Relaxed structures from a DFT study of Rh on Zr's site in ZrO2 (P21/c)

They can include metastable forms and reference structures, such as a clean host or a free molecule. Learned potentials proposed many of the starting structures, and made any amorphous part.

A periodic cell (O48RhZr23, charge +1, atomic moments summing to 1.9 μB), relaxed in r2SCAN:
72
Lattice="6.0144 -5.2253 -5.2696 6.0144 5.2253 -5.2696 3.4302 0 10.5104" pbc="T T T"
O 8.531 0.885 -7.086
Zr 10.211 -0.256 -6.794
Zr 7.343 2.405 -6.376
O 9.018 -1.792 -6.017
O 10.898 1.255 -5.429
O 11.362 -1.307 -5.171
O 6.237 -1.24 -5.167
O 6.263 4.137 -5.077
O 8.095 1.711 -4.459
O 7.928 -3.728 -4.395
Zr 9.825 -2.422 -4.158
Zr 9.833 2.769 -4.197
Zr 12.068 0.192 -3.777
Zr 6.889 0.214 -3.746
O 8.589 -0.962 -3.451
O 5.392 -3.963 -2.824
O 10.466 1.296 -2.791
O 5.343 1.381 -2.744
O 10.96 -1.386 -2.56
O 5.794 -1.366 -2.535
O 5.909 3.923 -2.523
O 12.788 0.866 -1.881
O 7.653 -4.426 -1.803
O 7.665 0.841 -1.829
O 2.498 0.878 -1.813
Zr 9.398 -0.243 -1.555
Zr 4.217 -0.224 -1.543
Zr 14.558 -0.165 -1.547
Zr 6.441 -2.816 -1.135
Zr 6.505 2.358 -1.096
O 8.209 -1.793 -0.865
O 3.055 -1.742 -0.797
O 8.214 3.48 -0.822
O 4.887 1.244 -0.113
O 10.049 1.253 -0.141
O 5.392 -1.302 0.091
O 10.533 -1.278 0.084
O 7.23 -3.525 0.75
O 7.232 1.716 0.792
O 12.389 1.7 0.778
Zr 8.951 -2.409 1.06
Zr 8.964 2.827 1.108
Zr 6.039 0.197 1.501
Zr 11.188 0.21 1.501
O 7.76 -0.902 1.792
Rh 1.007 0.106 1.781
O 7.768 4.33 1.8
O 2.603 -0.946 1.864
O 12.905 -0.929 1.855
O 9.646 -3.9 2.418
O 4.425 1.295 2.491
O 9.632 1.33 2.492
O 4.931 -1.38 2.721
O 10.079 -1.357 2.714
O 10.099 3.875 2.752
O 6.794 0.891 3.396
Zr 8.514 -0.216 3.716
Zr 3.466 -0.26 3.774
Zr 5.62 -2.864 4.145
Zr 10.687 -2.853 4.083
Zr 5.652 2.399 4.151
O 7.275 -1.674 4.442
O 7.38 3.511 4.447
O 9.026 -3.763 4.905
O 4.075 1.257 5.11
O 9.195 1.317 5.121
O 4.527 -1.289 5.383
O 6.408 1.742 6.048
Zr 8.12 -2.434 6.306
Zr 8.141 2.882 6.338
Zr 5.228 0.217 6.761
O 6.918 -0.897 7.073

A periodic cell (O48RhZr23, charge -2, atomic moments summing to 1 μB), relaxed in r2SCAN:
72
Lattice="6.0144 -5.2253 -5.2696 6.0144 5.2253 -5.2696 3.4302 0 10.5104" pbc="T T T"
O 8.514 0.843 -7.051
Zr 10.288 -0.217 -6.808
Zr 7.329 2.44 -6.371
Zr 7.333 -2.879 -6.33
O 9.082 -1.759 -6.086
O 10.911 1.272 -5.371
O 6.203 3.911 -5.294
O 11.409 -1.257 -5.16
O 6.262 -1.243 -5.149
O 8.042 -3.431 -4.392
O 8.068 1.792 -4.428
Zr 9.769 -2.408 -4.173
Zr 9.824 2.86 -4.167
Zr 6.909 0.236 -3.745
Zr 12.06 0.235 -3.747
O 8.66 -0.817 -3.467
O 5.338 1.352 -2.756
O 5.315 -3.884 -2.724
O 10.463 1.358 -2.749
O 5.847 -1.347 -2.531
O 10.961 -1.335 -2.527
O 5.838 3.846 -2.508
O 7.644 0.849 -1.797
O 12.773 0.842 -1.811
O 2.522 0.853 -1.815
Zr 4.254 -0.222 -1.551
Zr 14.581 -0.192 -1.55
Zr 9.401 -0.206 -1.532
O 7.69 -4.366 -1.402
Zr 6.473 -2.817 -1.087
Zr 6.474 2.397 -1.108
O 3.099 -1.773 -0.857
O 8.251 3.42 -0.866
O 8.23 -1.734 -0.824
O 4.904 1.268 -0.119
O 10.06 1.278 -0.12
O 5.406 -1.247 0.092
O 10.549 -1.246 0.115
O 7.223 1.774 0.831
O 12.375 1.765 0.82
O 7.16 -3.356 0.947
Zr 8.968 -2.39 1.104
Zr 8.976 2.847 1.074
Zr 6.047 0.229 1.526
Zr 11.217 0.23 1.534
O 12.94 -0.868 1.802
O 2.724 -0.828 1.786
O 7.82 -0.807 1.781
O 7.797 4.388 1.767
Rh 0.995 0.217 1.865
O 9.666 -3.899 2.451
O 4.469 1.35 2.518
O 9.632 1.365 2.503
O 10.102 -1.361 2.744
O 5.02 -1.347 2.725
O 10.144 3.887 2.666
O 6.81 0.894 3.436
Zr 3.367 -0.209 3.726
Zr 8.541 -0.217 3.725
Zr 5.632 -2.825 4.144
Zr 5.626 2.412 4.156
O 7.329 -1.7 4.426
O 7.304 3.537 4.425
O 9.049 -3.815 4.952
O 4.085 1.292 5.147
O 9.195 1.262 5.125
O 4.529 -1.244 5.337
O 6.419 1.757 6.058
Zr 8.167 -2.445 6.336
Zr 8.164 2.899 6.313
Zr 5.235 0.23 6.748
O 6.961 -0.87 7.038

A periodic cell (O48RhZr23, charge -2, atomic moments summing to 1 μB), relaxed in r2SCAN:
72
Lattice="6.0144 -5.2253 -5.2696 6.0144 5.2253 -5.2696 3.4302 0 10.5104" pbc="T T T"
O 8.472 0.813 -7.034
Zr 10.326 -0.18 -6.82
Zr 7.351 2.381 -6.368
Zr 7.382 -2.823 -6.328
O 9.089 -1.704 -6.072
O 10.919 1.266 -5.294
O 6.219 3.861 -5.205
O 6.258 -1.262 -5.136
O 11.441 -1.238 -5.125
O 8.112 -3.338 -4.396
O 8.082 1.782 -4.419
Zr 9.858 -2.338 -4.164
Zr 4.714 -2.436 -4.097
Zr 9.83 2.861 -4.146
Zr 6.917 0.221 -3.738
Zr 12.059 0.257 -3.707
O 8.685 -0.811 -3.446
O 5.343 1.299 -2.762
O 10.482 1.378 -2.703
O 5.113 -3.737 -2.565
O 5.874 -1.314 -2.517
O 10.985 -1.312 -2.496
O 5.697 3.769 -2.45
O 2.581 0.927 -1.844
O 7.659 0.875 -1.796
O 12.808 0.873 -1.778
O 7.65 -4.326 -1.621
Zr 4.261 -0.221 -1.533
Zr 9.388 -0.204 -1.508
Zr 14.556 -0.217 -1.535
Zr 6.46 -2.851 -1.103
Zr 6.468 2.403 -1.109
O 3.088 -1.768 -0.841
O 8.223 -1.72 -0.801
O 8.228 3.455 -0.84
O 4.902 1.287 -0.111
O 10.04 1.281 -0.099
O 5.394 -1.239 0.12
O 10.549 -1.25 0.126
O 12.345 1.784 0.846
O 7.2 -3.406 0.912
Rh 1.134 0.196 0.923
O 7.217 1.776 0.856
Zr 8.962 -2.386 1.11
Zr 8.966 2.849 1.095
Zr 6.038 0.231 1.543
Zr 11.201 0.233 1.538
O 2.705 -0.791 1.76
O 7.797 -0.827 1.808
O 12.921 -0.845 1.778
O 7.801 4.393 1.805
O 9.651 -3.89 2.523
O 4.487 1.389 2.527
O 9.608 1.364 2.516
O 4.971 -1.327 2.749
O 10.133 3.89 2.727
O 10.099 -1.354 2.75
O 6.793 0.867 3.473
Zr 3.285 -0.164 3.698
Zr 8.53 -0.228 3.749
Zr 5.61 -2.798 4.181
Zr 5.618 2.402 4.173
O 7.355 -1.746 4.437
O 7.338 3.495 4.437
O 9.119 -3.924 5.138
O 9.196 1.252 5.141
O 4.049 1.291 5.166
O 4.519 -1.245 5.374
O 6.382 1.754 6.078
Zr 8.114 2.857 6.391
Zr 5.204 0.226 6.781
O 6.938 -0.869 7.064

A periodic cell (O48RhZr23, charge -3), relaxed in r2SCAN:
72
Lattice="6.0144 -5.2253 -5.2696 6.0144 5.2253 -5.2696 3.4302 0 10.5104" pbc="T T T"
O 8.463 0.827 -7.067
Zr 10.275 -0.234 -6.786
Zr 7.334 2.414 -6.36
Zr 7.381 -2.882 -6.324
O 9.028 -1.676 -6.029
O 10.962 1.223 -5.327
O 6.182 3.848 -5.288
O 6.277 -1.251 -5.166
O 11.419 -1.293 -5.109
O 8.417 -3.727 -4.695
O 8.121 1.692 -4.487
Zr 9.839 -2.403 -4.179
Zr 9.824 2.844 -4.155
Zr 6.908 0.218 -3.755
Zr 12.079 0.224 -3.728
Rh 6.769 -4.051 -3.627
O 8.618 -0.938 -3.416
O 5.359 1.313 -2.791
O 10.503 1.346 -2.736
O 5.012 -3.804 -2.563
O 5.814 -1.263 -2.494
O 10.966 -1.331 -2.501
O 5.672 3.768 -2.431
O 2.571 0.943 -1.945
O 7.716 0.926 -1.864
O 7.727 -4.218 -1.846
O 12.86 0.907 -1.84
Zr 4.232 -0.203 -1.537
Zr 9.396 -0.227 -1.527
Zr 6.448 -2.824 -1.141
Zr 6.489 2.398 -1.137
O 3.068 -1.739 -0.831
O 8.177 -1.67 -0.778
O 8.169 3.548 -0.766
O 4.984 1.267 -0.157
O 10.056 1.275 -0.132
O 5.383 -1.266 0.119
O 10.531 -1.265 0.112
O 7.272 -3.521 0.794
O 7.283 1.711 0.8
O 12.378 1.739 0.796
Zr 8.98 -2.406 1.09
Zr 8.985 2.845 1.08
Zr 6.08 0.214 1.512
Zr 11.215 0.222 1.532
O 7.794 -0.894 1.817
O 12.894 -0.893 1.802
O 2.7 -1.009 1.906
O 7.777 4.312 1.85
O 9.646 -3.911 2.488
O 4.529 1.341 2.493
O 9.612 1.356 2.497
O 10.111 -1.372 2.729
O 10.157 3.889 2.674
O 5.069 -1.338 2.751
O 6.852 0.902 3.419
Zr 3.335 -0.243 3.63
Zr 8.565 -0.234 3.728
Zr 8.584 4.974 3.741
Zr 5.638 2.387 4.15
Zr 5.644 -2.826 4.155
O 7.353 -1.708 4.451
O 7.263 3.574 4.457
O 9.159 -3.895 5.086
O 9.194 1.242 5.128
O 4.056 1.289 5.125
O 4.522 -1.265 5.33
O 6.421 1.728 6.016
Zr 8.162 2.894 6.349
Zr 8.146 -2.407 6.373
Zr 5.215 0.234 6.728
O 6.924 -0.873 7.058

A periodic cell (O96RhZr47, charge -1), relaxed in r2SCAN:
144
Lattice="-4.2916 10.4506 -5.2504 -4.2916 -10.4506 -5.2504 -6.8758 0 10.5295" pbc="T T T"
Rh -7.594 0.107 -8.709
O -8.717 -1.357 -7.746
O -6.919 -4.338 -7.068
O -6.89 0.896 -7.021
Zr -10.328 -0.21 -6.784
Zr -8.119 2.403 -6.371
Zr -8.098 -2.838 -6.341
O -6.372 -1.734 -6.053
O -6.382 3.494 -6.066
O -4.707 -9.006 -5.561
O -4.537 -3.943 -5.366
O -9.687 1.279 -5.368
O -4.532 1.272 -5.367
O -4.529 6.52 -5.368
O -9.201 -1.263 -5.13
O -7.35 -3.485 -4.418
O -7.365 1.745 -4.437
O -7.345 6.977 -4.428
Zr -5.589 -7.664 -4.165
Zr -5.634 2.838 -4.15
Zr -5.583 8.115 -4.162
Zr -10.775 -2.398 -4.144
Zr -5.621 -2.39 -4.14
Zr -8.528 -5.018 -3.715
Zr -3.395 -5.003 -3.729
Zr -8.545 0.224 -3.72
Zr -3.39 0.226 -3.721
Zr -8.536 5.463 -3.722
Zr -3.389 5.458 -3.727
O -6.808 -6.108 -3.429
O -11.95 -0.877 -3.435
O -6.812 -0.866 -3.437
O -6.815 4.358 -3.437
O -4.96 -9.14 -2.763
O -10.116 -3.885 -2.728
O -4.963 -3.881 -2.734
O -10.119 1.347 -2.73
O -4.987 1.351 -2.745
O -4.963 6.587 -2.734
O -4.48 -6.574 -2.508
O -9.63 -1.349 -2.499
O -4.486 -1.341 -2.504
O -9.638 3.882 -2.49
O -4.493 3.894 -2.512
O -7.788 -4.358 -1.794
O -2.635 -4.347 -1.803
O -12.937 0.857 -1.806
O -7.798 0.872 -1.794
O -2.672 0.876 -1.817
O -7.792 6.097 -1.798
Zr -6.055 -5.446 -1.523
Zr -11.212 -0.224 -1.506
Zr -6.062 -0.214 -1.516
Zr -6.059 5.013 -1.518
Zr -8.972 -2.835 -1.088
Zr -3.806 -2.825 -1.085
Zr -8.985 2.397 -1.079
Zr -3.824 2.405 -1.096
Zr -8.973 7.616 -1.084
O -7.242 -6.959 -0.801
O -12.369 -1.764 -0.812
O -7.238 -1.747 -0.808
O -2.087 -1.72 -0.812
O -7.252 3.491 -0.806
O -2.147 3.547 -0.803
O -7.234 8.706 -0.813
O -10.542 -3.969 -0.1
O -5.391 -3.951 -0.104
O -10.551 1.257 -0.095
O -5.408 1.272 -0.111
O -10.552 6.485 -0.094
O -5.386 6.491 -0.107
O -10.065 -6.496 0.132
O -4.913 -6.485 0.121
O -10.049 -1.273 0.13
O -4.914 -1.263 0.124
O -10.09 3.939 0.144
O -4.932 3.963 0.127
O -8.21 -8.708 0.82
O -13.379 -3.472 0.842
O -8.22 -3.493 0.838
O -8.221 1.738 0.832
O -3.083 1.744 0.819
O -8.222 6.958 0.833
O -13.445 1.668 0.876
Zr -6.483 -7.613 1.113
Zr -11.632 -2.402 1.119
Zr -6.487 -2.398 1.115
Zr -11.725 2.776 1.138
Zr -6.493 2.834 1.111
Zr -9.403 0.216 1.539
Zr -4.247 0.224 1.53
Zr -9.425 5.435 1.545
Zr -9.407 -5.019 1.551
O -7.677 -6.111 1.843
O -12.749 -0.89 1.838
O -7.665 -0.869 1.817
O -2.52 -0.878 1.832
O -12.836 4.356 1.844
O -7.684 4.352 1.825
O -10.97 -3.89 2.538
O -5.831 -3.884 2.529
O -10.97 1.33 2.542
O -5.822 1.344 2.514
O -10.986 6.575 2.535
O -10.508 -6.591 2.767
O -10.464 -1.354 2.769
O -5.341 -1.348 2.752
O -10.515 3.873 2.771
O -5.35 3.881 2.751
O -10.492 9.11 2.756
O -8.653 -4.372 3.475
O -8.647 0.872 3.462
O -3.492 0.875 3.452
O -8.666 6.097 3.468
Zr -6.915 -0.221 3.737
Zr -6.928 5.012 3.739
Zr -12.071 -5.457 3.76
Zr -6.928 -5.47 3.768
Zr -12.038 -0.238 3.755
Zr -12.07 5.016 3.757
Zr -9.864 -8.12 4.203
Zr -9.826 -2.841 4.175
Zr -9.835 2.397 4.171
Zr -4.679 2.395 4.156
Zr -9.838 7.655 4.18
O -8.1 3.483 4.449
O -8.129 -6.987 4.489
O -8.095 -1.745 4.451
O -6.248 1.268 5.129
O -10.933 -6.465 5.396
O -10.915 -1.27 5.393
O -5.773 -1.272 5.378
O -10.931 3.969 5.394
O -10.933 9.283 5.399
O -9.081 -3.483 6.097
O -9.082 1.748 6.092
Zr -7.352 -2.383 6.382
Zr -7.344 2.83 6.372
Zr -5.099 0.217 6.775
O -8.535 -0.864 7.08
O -8.535 4.354 7.078
O -6.664 1.321 7.729
Zr -7.768 -0.176 9.022

A periodic cell (O96RhZr47, charge +1, atomic moments summing to 1.9 μB), relaxed in r2SCAN:
144
Lattice="-4.2916 10.4506 -5.2504 -4.2916 -10.4506 -5.2504 -6.8758 0 10.5295" pbc="T T T"
Rh -7.603 0.167 -8.783
O -9.191 1.29 -8.039
O -8.681 -1.286 -7.768
O -6.922 -4.338 -7.058
O -6.923 0.862 -7.086
Zr -10.358 -0.217 -6.765
Zr -8.092 -2.828 -6.327
Zr -8.135 2.431 -6.342
O -6.368 -1.717 -6.058
O -6.383 3.473 -6.067
O -4.643 -9.069 -5.475
O -4.538 -3.952 -5.362
O -9.691 1.282 -5.378
O -4.54 1.265 -5.359
O -4.528 6.527 -5.355
O -9.205 -1.262 -5.135
O -7.349 1.723 -4.459
O -7.351 -3.479 -4.424
O -7.344 6.98 -4.419
Zr -5.622 -7.635 -4.169
Zr -10.78 -2.394 -4.134
Zr -5.62 -2.394 -4.13
Zr -5.633 2.84 -4.137
Zr -5.6 8.105 -4.145
Zr -8.541 -5.011 -3.713
Zr -3.4 -5.009 -3.721
Zr -8.54 0.218 -3.719
Zr -3.385 0.224 -3.707
Zr -8.543 5.461 -3.708
Zr -3.4 5.454 -3.716
O -6.813 -6.095 -3.434
O -11.968 -0.874 -3.417
O -6.808 -0.871 -3.43
O -6.817 4.357 -3.433
O -10.122 -3.88 -2.719
O -4.959 -3.882 -2.726
O -10.118 1.342 -2.731
O -4.974 1.356 -2.732
O -4.961 6.621 -2.717
O -4.507 -6.587 -2.505
O -9.634 -1.342 -2.499
O -4.48 -1.344 -2.497
O -9.646 3.881 -2.483
O -4.49 3.902 -2.501
O -2.636 -4.358 -1.798
O -7.794 -4.348 -1.793
O -12.952 0.874 -1.774
O -7.792 0.877 -1.801
O -2.655 0.876 -1.804
O -7.794 6.103 -1.793
Zr -6.071 -5.438 -1.516
Zr -11.215 -0.213 -1.507
Zr -6.058 -0.216 -1.508
Zr -6.064 5.018 -1.507
Zr -8.972 -2.824 -1.086
Zr -3.806 -2.826 -1.08
Zr -8.976 2.392 -1.085
Zr -3.834 2.403 -1.091
Zr -8.985 7.616 -1.081
O -7.252 -6.951 -0.789
O -12.388 -1.739 -0.78
O -7.242 -1.739 -0.798
O -2.049 -1.739 -0.808
O -7.253 3.493 -0.8
O -2.118 3.517 -0.806
O -7.244 8.713 -0.803
O -5.387 -3.953 -0.098
O -10.561 -3.948 -0.088
O -10.568 1.266 -0.086
O -5.405 1.271 -0.099
O -10.555 6.481 -0.089
O -5.389 6.497 -0.096
O -10.074 -6.485 0.131
O -4.91 -6.492 0.126
O -10.067 -1.269 0.136
O -4.908 -1.267 0.132
O -4.928 3.96 0.129
O -10.094 3.941 0.156
O -8.222 -8.714 0.832
O -13.372 -3.482 0.847
O -8.223 -3.493 0.84
O -8.231 1.74 0.837
O -3.077 1.743 0.826
O -8.224 6.968 0.836
O -13.494 1.599 0.901
Zr -6.493 -7.62 1.119
Zr -11.632 -2.435 1.101
Zr -6.488 -2.398 1.122
Zr -6.494 2.834 1.119
Zr -11.642 2.821 1.154
Zr -9.4 -5.014 1.549
Zr -9.403 0.215 1.538
Zr -4.255 0.222 1.538
Zr -9.41 5.453 1.548
O -12.892 -0.891 1.849
O -7.682 -0.877 1.831
O -2.513 -0.875 1.841
O -7.683 4.356 1.83
O -7.691 -6.125 1.861
O -12.862 4.298 1.863
O -10.972 -3.892 2.535
O -5.841 -3.888 2.537
O -11.001 1.327 2.539
O -5.827 1.341 2.527
O -10.991 6.563 2.542
O -10.514 -6.583 2.761
O -10.544 -1.356 2.753
O -5.351 -1.345 2.762
O -10.511 3.871 2.762
O -5.352 3.883 2.755
O -10.503 9.107 2.781
O -3.481 0.893 3.45
O -8.664 -4.38 3.483
O -8.674 0.86 3.468
O -8.661 6.113 3.467
Zr -6.926 5.014 3.738
Zr -6.939 -5.472 3.771
Zr -12.078 -5.443 3.758
Zr -12.01 -0.231 3.793
Zr -6.927 -0.221 3.75
Zr -12.072 5.016 3.765
Zr -9.891 -8.077 4.155
Zr -9.831 -2.849 4.181
Zr -9.834 2.399 4.179
Zr -4.687 2.399 4.165
Zr -9.835 7.64 4.183
O -8.11 3.487 4.449
O -8.144 -7.007 4.528
O -8.111 -1.75 4.458
O -6.26 1.271 5.146
O -10.929 -6.482 5.396
O -10.91 -1.272 5.402
O -5.786 -1.272 5.392
O -10.942 3.97 5.395
O -10.892 9.304 5.448
O -9.081 -3.503 6.099
O -9.094 1.752 6.095
Zr -7.358 -2.392 6.39
Zr -7.359 2.838 6.367
Zr -5.113 0.215 6.79
O -8.535 -0.867 7.089
O -8.543 4.362 7.084
O -6.686 1.338 7.753
Zr -7.775 -0.183 9.02

A periodic cell (O96RhZr47, charge +3, atomic moments summing to 1.9 μB), relaxed in r2SCAN:
144
Lattice="-4.2916 10.4506 -5.2504 -4.2916 -10.4506 -5.2504 -6.8758 0 10.5295" pbc="T T T"
Rh -7.79 -0.054 -8.682
O -9.275 1.127 -8.101
O -8.756 -1.421 -7.676
O -6.943 0.886 -7.115
O -6.933 -4.376 -7.037
Zr -10.406 -0.247 -6.714
Zr -8.099 -2.895 -6.27
Zr -8.103 2.408 -6.319
O -6.385 -1.727 -6.077
O -6.391 3.48 -6.027
O -4.537 -3.941 -5.37
O -9.677 1.266 -5.383
O -4.548 1.256 -5.355
O -4.525 6.507 -5.347
O -9.22 -1.287 -5.097
O -4.143 9.325 -4.996
O -7.339 -3.506 -4.399
O -7.342 1.708 -4.438
O -7.366 6.923 -4.44
Zr -5.632 -7.585 -4.148
Zr -10.778 -2.402 -4.103
Zr -5.605 -2.41 -4.131
Zr -5.629 2.827 -4.116
Zr -5.677 8.011 -4.116
Zr -8.559 -5.03 -3.696
Zr -3.374 -5.029 -3.737
Zr -8.528 0.193 -3.713
Zr -3.386 0.209 -3.713
Zr -8.553 5.418 -3.701
Zr -3.407 5.429 -3.706
O -6.813 -6.111 -3.429
O -11.981 -0.89 -3.39
O -6.793 -0.887 -3.431
O -6.823 4.329 -3.41
O -10.115 -3.889 -2.699
O -4.945 -3.917 -2.737
O -10.105 1.324 -2.73
O -4.935 1.33 -2.717
O -4.979 6.554 -2.7
O -4.509 -6.651 -2.512
O -4.463 -1.365 -2.501
O -9.638 -1.349 -2.482
O -9.651 3.864 -2.483
O -4.481 3.875 -2.494
O -7.793 -4.372 -1.782
O -2.623 -4.383 -1.818
O -12.925 0.924 -1.798
O -7.776 0.856 -1.792
O -2.58 0.887 -1.805
O -7.799 6.088 -1.785
Zr -6.068 -5.456 -1.503
Zr -11.213 -0.212 -1.508
Zr -6.04 -0.232 -1.508
Zr -6.068 4.993 -1.496
Zr -3.822 -2.863 -1.1
Zr -8.952 -2.825 -1.089
Zr -8.951 2.369 -1.1
Zr -3.817 2.389 -1.083
Zr -8.986 7.608 -1.083
O -7.25 -6.969 -0.786
O -2.052 -1.782 -0.814
O -7.227 -1.748 -0.799
O -7.24 3.461 -0.796
O -2.066 3.475 -0.798
O -7.264 8.696 -0.765
O -12.429 -1.699 -0.74
O -12.381 3.444 -0.672
O -5.398 -3.973 -0.103
O -10.566 -3.934 -0.084
O -10.585 1.285 -0.079
O -5.375 1.256 -0.094
O -10.55 6.484 -0.087
O -5.399 6.466 -0.063
O -10.071 -6.481 0.109
O -4.913 -6.511 0.13
O -10.071 -1.267 0.133
O -4.894 -1.287 0.127
O -4.904 3.931 0.132
O -10.026 3.973 0.155
O -14.328 1.486 0.68
O -8.224 -8.735 0.826
O -8.212 -3.492 0.833
O -8.247 1.739 0.844
O -3.008 1.691 0.814
O -8.224 6.977 0.847
O -13.39 -3.454 0.883
Zr -6.491 -7.644 1.117
Zr -11.612 -2.457 1.088
Zr -6.477 -2.402 1.118
Zr -6.49 2.815 1.121
Zr -11.466 2.907 1.165
Zr -9.384 -5.002 1.524
Zr -9.404 0.203 1.542
Zr -4.246 0.202 1.54
Zr -9.366 5.479 1.559
O -7.693 -0.891 1.829
O -12.996 -0.847 1.79
O -7.659 4.361 1.835
O -7.711 -6.166 1.882
O -2.546 -0.945 1.877
O -12.86 4.204 1.882
O -10.961 -3.891 2.528
O -5.846 -3.909 2.534
O -11.042 1.348 2.525
O -5.827 1.326 2.521
O -10.981 6.548 2.545
O -10.509 -6.536 2.691
O -10.621 -1.34 2.735
O -5.342 3.868 2.75
O -5.358 -1.359 2.76
O -10.459 3.892 2.768
O -10.5 9.094 2.811
O -8.657 -4.383 3.469
O -8.699 0.84 3.466
O -3.494 0.874 3.454
O -8.634 6.129 3.486
Zr -6.915 -5.44 3.748
Zr -6.932 -0.231 3.746
Zr -6.902 4.999 3.741
Zr -12.077 -5.427 3.751
Zr -12.054 -0.206 3.813
Zr -12.075 4.997 3.773
Zr -9.775 -7.934 3.962
Zr -9.838 -2.845 4.171
Zr -9.834 2.383 4.188
Zr -4.692 2.389 4.163
Zr -9.825 7.601 4.193
O -8.115 3.479 4.438
O -8.125 -1.75 4.463
O -11.27 -9.004 5.067
O -6.265 1.264 5.134
O -10.903 -6.459 5.349
O -10.915 -1.27 5.395
O -5.797 -1.281 5.397
O -10.94 3.952 5.397
O -9.065 -3.539 6.077
O -9.091 1.728 6.082
Zr -7.371 2.832 6.334
Zr -7.35 -2.423 6.377
Zr -5.118 0.205 6.78
O -8.536 -0.905 7.108
O -8.548 4.352 7.084
O -6.686 1.352 7.738
Zr -7.793 -0.259 8.976

A periodic cell (O96RhZr47, charge -3), relaxed in r2SCAN:
144
Lattice="-4.2916 10.4506 -5.2504 -4.2916 -10.4506 -5.2504 -6.8758 0 10.5295" pbc="T T T"
O -8.912 -1.49 -7.688
O -6.929 -4.393 -7.057
Zr -10.279 -0.201 -6.802
O -6.973 0.849 -6.835
Zr -8.118 -2.849 -6.369
Zr -8.134 2.355 -6.363
O -6.353 -1.807 -6.127
O -6.367 3.485 -6.073
O -4.687 -9.125 -5.386
O -4.528 -3.96 -5.37
O -4.525 1.26 -5.366
O -4.532 6.44 -5.363
O -9.693 1.246 -5.276
O -9.181 -1.273 -5.107
O -7.36 -3.477 -4.41
O -7.371 6.962 -4.415
O -7.399 1.807 -4.343
Zr -5.617 -2.392 -4.17
Zr -5.629 2.811 -4.153
Zr -5.574 -7.67 -4.088
Zr -10.76 -2.385 -4.148
Zr -5.623 8.068 -4.108
Zr -8.521 -5.016 -3.717
Zr -3.378 -5.001 -3.733
Zr -8.537 0.224 -3.711
Zr -3.384 0.202 -3.731
Zr -8.535 5.438 -3.719
Zr -3.378 5.425 -3.735
O -6.787 -0.855 -3.463
O -6.792 -6.091 -3.434
O -11.937 -0.866 -3.444
O -6.796 4.363 -3.441
O -4.962 6.49 -2.752
O -10.107 -3.887 -2.728
O -4.962 -3.869 -2.745
O -10.096 1.349 -2.699
O -4.963 1.322 -2.742
O -5.197 -8.968 -2.552
O -4.427 -6.526 -2.508
O -4.478 -1.35 -2.514
O -9.622 -1.347 -2.496
O -4.477 3.843 -2.51
O -9.628 3.877 -2.493
O -12.809 0.966 -1.893
O -7.789 -4.371 -1.786
O -2.632 -4.343 -1.798
O -7.792 0.84 -1.762
O -2.636 0.855 -1.805
O -7.787 6.078 -1.782
Zr -6.039 -5.452 -1.526
Zr -11.206 -0.224 -1.508
Zr -6.048 -0.225 -1.521
Zr -6.04 4.991 -1.524
Zr -8.978 -2.842 -1.088
Zr -3.809 -2.825 -1.092
Zr -8.973 2.385 -1.077
Zr -3.788 2.376 -1.09
Zr -8.947 7.627 -1.083
O -12.328 -1.821 -0.874
O -7.228 -6.975 -0.816
O -7.232 -1.766 -0.825
O -2.141 -1.712 -0.798
O -7.229 3.46 -0.819
O -2.088 3.479 -0.809
O -7.239 8.703 -0.797
O -10.534 -3.98 -0.097
O -5.4 -3.959 -0.11
O -10.547 1.267 -0.078
O -5.399 1.261 -0.115
O -10.54 6.501 -0.095
O -5.394 6.482 -0.11
O -10.054 -6.506 0.141
O -4.923 -6.486 0.129
O -10.037 -1.273 0.125
O -4.927 -1.268 0.122
O -10.021 3.973 0.13
O -4.911 3.958 0.12
Rh -14.309 0.21 0.696
O -8.208 -8.695 0.808
O -13.371 -3.484 0.849
O -8.222 -3.487 0.839
O -8.222 1.743 0.846
O -8.214 6.969 0.85
O -3.106 1.773 0.858
O -13.395 1.964 0.975
Zr -6.474 -7.627 1.121
Zr -11.647 -2.371 1.12
Zr -6.489 -2.402 1.108
Zr -6.479 2.823 1.106
Zr -11.634 2.859 1.137
Zr -4.245 0.219 1.539
Zr -9.41 -5.018 1.558
Zr -9.422 0.21 1.551
Zr -9.394 5.444 1.551
O -12.736 -0.767 1.673
O -7.658 -6.086 1.819
O -7.668 -0.87 1.81
O -2.547 -0.865 1.808
O -7.652 4.353 1.814
O -12.754 4.463 1.806
O -10.979 -3.887 2.536
O -5.814 -3.883 2.519
O -5.845 1.344 2.517
O -10.964 1.364 2.546
O -10.958 6.59 2.539
O -10.488 -1.353 2.744
O -5.354 -1.359 2.745
O -10.443 9.107 2.737
O -10.489 -6.598 2.771
O -10.476 3.886 2.779
O -5.332 3.873 2.75
O -8.648 -4.346 3.47
O -3.554 0.812 3.482
O -8.645 0.857 3.467
O -8.652 6.044 3.48
Zr -6.908 -5.437 3.745
Zr -12.198 -0.177 3.664
Zr -6.91 -0.222 3.737
Zr -12.06 -5.48 3.765
Zr -12.07 5 3.765
Zr -6.912 4.989 3.751
Zr -9.855 -2.811 4.164
Zr -9.835 2.377 4.185
Zr -4.66 2.377 4.152
Zr -9.832 7.616 4.169
Zr -9.785 -8.122 4.266
O -8.062 -6.95 4.449
O -8.096 -1.739 4.445
O -8.079 3.456 4.456
O -6.246 1.261 5.153
O -11.003 8.995 5.323
O -10.917 -6.477 5.399
O -10.931 -1.269 5.383
O -5.765 -1.267 5.368
O -10.903 3.927 5.4
O -9.088 -3.447 6.094
O -9.062 1.721 6.101
Zr -7.339 -2.387 6.371
Zr -7.322 2.808 6.394
Zr -5.087 0.228 6.786
O -8.511 -0.876 7.095
O -8.516 4.331 7.08
O -6.651 1.307 7.786
Zr -7.728 -0.231 9.035
